Hf2Zr2Nb3N7 (C2/m)

The starting structure is that of HfN (Fm-3m), with 3/7 of the Hf replaced by Nb and 2/7 of the Hf replaced by Zr in one ordered arrangement.

Structure relaxed by r2SCAN in our DFT code. Also run on that structure: the hybrid HSE06 (our DFT code) and the hybrid HSE12+SOC (our DFT code). Relaxed separately: PBEsol (our DFT code).

Computing times, on virtual CPUs of a shared AMD EPYC server
Method | k-points | One run
r2SCAN (our DFT code) | 8×8×5 | 2.1 min on 1 CPU
r2SCAN (VASP) | 8×8×5 | not given
PBEsol (our DFT code) | 8×8×5 | 88 s on 1 CPU
r2SCAN+SOC (our DFT code) | 8×8×5 | 2.6 min on 4 CPUs
TM (VASP) | 8×8×5 | not given
HSE06 (our DFT code) | 8×8×5 | 2.7 min on 8 CPUs
HSE12+SOC (our DFT code) | 8×8×5 | 9 min on 16 CPUs
One run is the wall time to compute the 14-atom cell from scratch, at fixed geometry with those k-points, plus any analysis of its bands, orbitals and charges, which differs between methods.

HSE06 tends to make a metal's bands too wide and its moments too large, so a GGA is often nearer to measurement. HSE12+SOC tends to make a metal's bands too wide and its moments too large, so a GGA is often nearer to measurement. HSE12 is a refit of the screened hybrid HSE06, with more exact exchange. The density of states is a broadened average over interpolated bands, and can be 20% or more from the value at the Fermi level itself.

{"space_group": "C2/m (No. 12)", "abc_angstrom": [10.056, 4.483, 7.153], "angles": [90, 98.24, 90], "sites": [["N", "4i", 0.1452, 0, 0.4277], ["N", "4i", 0.7097, 0, 0.1511], ["N", "4i", 0.4317, 0, 0.292], ["N", "2a", 0, 0, 0], ["Zr", "4i", 0.0711, 0, 0.7282], ["Nb", "4i", 0.2224, 0, 0.1319], ["Nb", "2b", 0, 0.5, 0], ["Hf", "4i", 0.3563, 0, 0.5731]]}

Formation energy (eV/atom): r2SCAN gives −1.591, PBEsol gives −1.600
Volume per atom (Å³): r2SCAN gives 11.40, PBEsol gives 11.14
Bulk modulus (GPa): PBEsol gives 292
Density of states within 0.4 eV of E_F (states/eV per atom): r2SCAN gives 0.35, HSE06 gives 0.30, PBEsol gives 0.36, HSE12+SOC gives 0.27
Shear modulus (GPa): PBEsol gives 151
Debye temperature from elasticity (K): PBEsol gives 584
Highest phonon at Γ (cm⁻¹): PBEsol gives 611

It has no band gap in r2SCAN. It has none in HSE06 or HSE12+SOC either.

At 0 K, PBEsol finds it unstable, with imaginary vibration at the zone centre (down to 136i cm⁻¹).